Relaxed structures: ZrO2

In ZrO2, one O atom in 16 (3-fold site) was replaced by N, F or S. All runs used one cell of 24 atoms, in which the atoms and the lattice relaxed.

N substituting for O (3-fold site) in ZrO2 (Pca21), 1 in 16, spin-polarized, relaxed in r2SCAN:
24
Lattice="0.0161 5.0976 5.1348 -0.0353 -5.0707 5.1081 5.2615 -5.0574 -0.0233" pbc="T T T"
O 0.676 -0.369 0.605
Zr 2.463 -1.322 1.248
Zr 5.097 -3.708 1.251
O 1.206 -2.726 2.545
O 3.859 -2.306 2.535
O 4.546 -4.694 3.111
O 1.947 -0.354 3.132
Zr 2.801 -3.637 3.828
Zr 0.138 -1.351 3.819
O 4.018 -7.402 5.085
O 1.383 -2.708 5.105
O 4.054 -2.332 5.12
O 1.437 2.375 5.114
O 3.35 0.371 5.638
O 3.311 -4.695 5.675
O 0.69 -0.319 5.664
Zr 5.099 -3.689 6.382
Zr 2.45 -1.323 6.35
O 1.191 -2.743 7.664
O 3.822 -2.294 7.676
O 4.583 -4.686 8.21
N 1.912 -0.304 8.231
Zr 2.77 -3.698 8.933
Zr 0.13 -1.368 8.949

N substituting for O (3-fold site) in ZrO2 (Pca21), 1 in 16, spin-polarized, relaxed in PBEsol:
24
Lattice="0.0148 5.0754 5.1076 -0.032 -5.0492 5.0816 5.231 -5.0378 -0.0219" pbc="T T T"
O 0.669 -0.376 0.604
Zr 5.062 -3.692 1.24
Zr 2.448 -1.32 1.236
O 1.208 -2.715 2.533
O 3.844 -2.295 2.523
O 4.519 -4.672 3.097
O 1.94 -0.359 3.119
Zr 2.785 -3.624 3.804
Zr 0.143 -1.349 3.794
O 3.989 -7.367 5.061
O 1.366 -2.706 5.083
O 4.025 -2.316 5.099
O 1.421 2.354 5.092
O 0.682 -0.325 5.631
O 3.329 0.374 5.611
O 3.291 -4.668 5.652
Zr 5.07 -3.673 6.344
Zr 2.431 -1.319 6.318
O 1.195 -2.739 7.628
O 3.809 -2.282 7.64
O 4.565 -4.662 8.172
N 1.899 -0.301 8.184
Zr 2.761 -3.68 8.884
Zr 0.14 -1.368 8.898

F substituting for O (3-fold site) in ZrO2 (Pca21), 1 in 16, relaxed in r2SCAN:
24
Lattice="0.001 5.1296 5.1743 -0.0376 -5.0427 5.088 5.2655 -5.0661 -0.0619" pbc="T T T"
O 0.718 -0.321 0.474
Zr 2.452 -1.347 1.242
Zr 5.101 -3.731 1.25
O 1.228 -2.728 2.536
O 3.858 -2.247 2.572
O 4.513 -4.7 3.051
O 1.892 -0.285 3.067
Zr 2.85 -3.593 3.838
Zr 0.13 -1.353 3.821
Zr 0.108 3.699 3.911
O 4.01 -7.383 5.084
O 1.382 -2.692 5.088
O 3.995 -2.27 5.136
O 1.401 2.4 5.134
O 3.33 -4.691 5.596
O 0.712 -0.294 5.676
O 3.332 0.389 5.68
Zr 2.453 -1.36 6.316
Zr 5.084 -3.71 6.388
O 1.189 -2.588 7.66
O 3.817 -2.249 7.692
O 4.564 -4.657 8.195
F 1.92 -0.248 8.222
Zr 2.767 -3.668 8.949

F substituting for O (3-fold site) in ZrO2 (Pca21), 1 in 16, relaxed in PBEsol:
24
Lattice="0.0043 5.102 5.1473 -0.0379 -5.0158 5.0617 5.2361 -5.037 -0.06" pbc="T T T"
O 0.709 -0.327 0.475
Zr 5.066 -3.701 1.243
Zr 2.433 -1.34 1.233
O 1.229 -2.723 2.53
O 3.848 -2.227 2.553
O 4.492 -4.664 3.045
O 1.887 -0.29 3.055
Zr 2.835 -3.569 3.81
Zr 0.138 -1.348 3.8
Zr 0.115 3.681 3.889
O 3.976 -7.336 5.055
O 1.365 -2.693 5.069
O 3.971 -2.257 5.101
O 1.385 2.376 5.116
O 3.307 -4.658 5.573
O 0.704 -0.302 5.648
O 3.316 0.391 5.654
Zr 2.437 -1.355 6.28
Zr 5.052 -3.682 6.352
O 1.195 -2.58 7.629
O 3.81 -2.225 7.648
O 4.544 -4.622 8.16
F 1.916 -0.249 8.178
Zr 2.759 -3.641 8.898

S substituting for O (3-fold site) in ZrO2 (Pca21), 1 in 16, relaxed in r2SCAN:
24
Lattice="0.0368 5.272 5.2477 -0.1373 -5.0326 5.0097 5.2663 -5.0617 -0.1711" pbc="T T T"
O 0.599 -0.377 0.67
Zr 5.096 -3.678 1.124
Zr 2.43 -1.237 1.059
O 1.207 -2.637 2.45
O 3.861 -2.158 2.382
O 4.599 -4.498 3.019
O 1.957 -0.287 3.183
Zr 2.797 -3.352 3.739
Zr 0.075 -1.266 3.732
Zr 0.07 3.734 3.874
O 3.93 -7.373 4.852
O 1.314 -2.615 4.994
O 3.997 -2.177 5.014
O 1.355 2.445 5.146
O 3.255 -4.501 5.678
O 0.605 -0.264 5.697
O 3.308 0.531 5.674
Zr 2.415 -1.233 6.204
Zr 5.096 -3.595 6.322
O 1.11 -2.595 7.538
O 3.852 -2.193 7.515
O 4.509 -4.537 8.164
S 2.108 -0.288 8.513
Zr 2.673 -3.547 8.822

S substituting for O (3-fold site) in ZrO2 (Pca21), 1 in 16, relaxed in PBEsol:
24
Lattice="0.0361 5.2468 5.2115 -0.133 -5.0078 4.9743 5.2396 -5.0392 -0.1686" pbc="T T T"
O 0.584 -0.388 0.66
Zr 2.415 -1.239 1.041
Zr 5.068 -3.662 1.113
O 1.21 -2.63 2.428
O 3.851 -2.141 2.36
O 4.58 -4.465 3.008
O 1.948 -0.292 3.161
Zr 2.787 -3.334 3.708
Zr 0.078 -1.263 3.696
Zr 0.073 3.717 3.844
O 3.905 -7.335 4.819
O 1.294 -2.614 4.961
O 3.972 -2.161 4.984
O 1.341 2.422 5.111
O 3.235 -4.471 5.642
O 3.286 0.538 5.649
O 0.596 -0.272 5.66
Zr 2.396 -1.23 6.159
Zr 5.069 -3.577 6.27
O 1.118 -2.581 7.487
O 3.845 -2.176 7.468
O 4.499 -4.504 8.116
S 2.12 -0.303 8.475
Zr 2.668 -3.524 8.757
